Monoclinic CoPdPt6Si2Ge2 from first principles

CoPdPt6Si2Ge2 was derived from PdPt3Ge2 (Pmc21) by replacing 50% of the Pd by Ni in an ordered pattern, then replacing Ni by Co, then making a 1 + 1 superlattice of Ge and Si (010) planes (on the ordered crystal's own axes).

The geometry is from PBEsol (our DFT code, 420 eV cutoff) under symmetry constraints. Values from the hybrid HSE06 (our DFT code) and the machine-learned potential PET-OMat-S follow a separate relaxation.

Computing times, on virtual CPUs of a shared AMD EPYC server
Method | k-points | One run
PBEsol (our DFT code) | 8×5×4 | 1.8 min on 1 CPU
r2SCAN (VASP) | 8×5×4 | not given
MS-PBEl (VASP) | 8×5×4 | not given
HSE06 (our DFT code) | 8×5×4 | 2.6 min on 6 CPUs
PET-OMat-S | n/a | under 1 s on 1 CPU
One run is the wall time to compute the 12-atom cell from scratch, at fixed geometry with those k-points, plus any analysis of its bands, orbitals and charges, which differs between methods.

The properties listed below are for a state with no moment on Co. HSE06 tends to make a metal's bands too wide and its moments too large, so a GGA is often nearer to measurement. The density of states is a broadened average over interpolated bands, and can be 20% or more from the value at the Fermi level itself.

data_CoPdPt6Si2Ge2
_symmetry_space_group_name_H-M 'Pm'
_symmetry_Int_Tables_number 6
_cell_length_a 6.101
_cell_length_b 3.798
_cell_length_c 7.484
_cell_angle_alpha 90
_cell_angle_beta 92.12
_cell_angle_gamma 90
loop_
_atom_site_label
_atom_site_fract_x
_atom_site_fract_y
_atom_site_fract_z
Si1 0.7995 0 0.3575
Si2 0.3026 0 0.6317
Ge1 0.261 0.5 0.1281
Ge2 0.8033 0.5 0.8826
Co1 0.9847 0 0.0884
Pd1 0.5175 0 0.9154
Pt1 0.394 0 0.3299
Pt2 0.9029 0 0.6631
Pt3 0.6755 0.5 0.1854
Pt4 0.1931 0.5 0.8111
Pt5 0.0641 0.5 0.4131
Pt6 0.5669 0.5 0.5936

At 0 K, PET-OMat-S finds no imaginary vibration in a supercell of 48 atoms.

Formation energy (eV/atom): PBEsol gives −0.496, HSE06 gives −0.569, PET-OMat-S gives −0.460
Volume per atom (Å³): PBEsol gives 14.44, HSE06 gives 14.52, PET-OMat-S gives 15.04
Bulk modulus (GPa): PET-OMat-S gives 167
Density of states within 0.4 eV of E_F (states/eV per atom): PBEsol gives 0.33, HSE06 gives 0.20

It has no band gap in PBEsol, and the states at the Fermi level are mainly Co d and Pt d. It has none in HSE06 either.